Relaxed structures: W4Mo3

In W4Mo3, every Mo atom was replaced by Ti or Ta. Each began in the structure of W4Mo3, and the atoms and the lattice relaxed within its symmetry.

W4Ta3 (I4mm), held on the lattice of W4Mo3, relaxed in PBEsol (VASP):
{"group": "I4mm", "cell": {"a": 2.642, "c": 31.912}, "sites": [["Ta", "2a", 0, 0, 0.5719], ["Ta", "2a", 0, 0, 0.7159], ["Ta", "2a", 0, 0, 0.998], ["W", "2a", 0, 0, 0.1439], ["W", "2a", 0, 0, 0.2873], ["W", "2a", 0, 0, 0.4264], ["W", "2a", 0, 0, 0.8568]]}
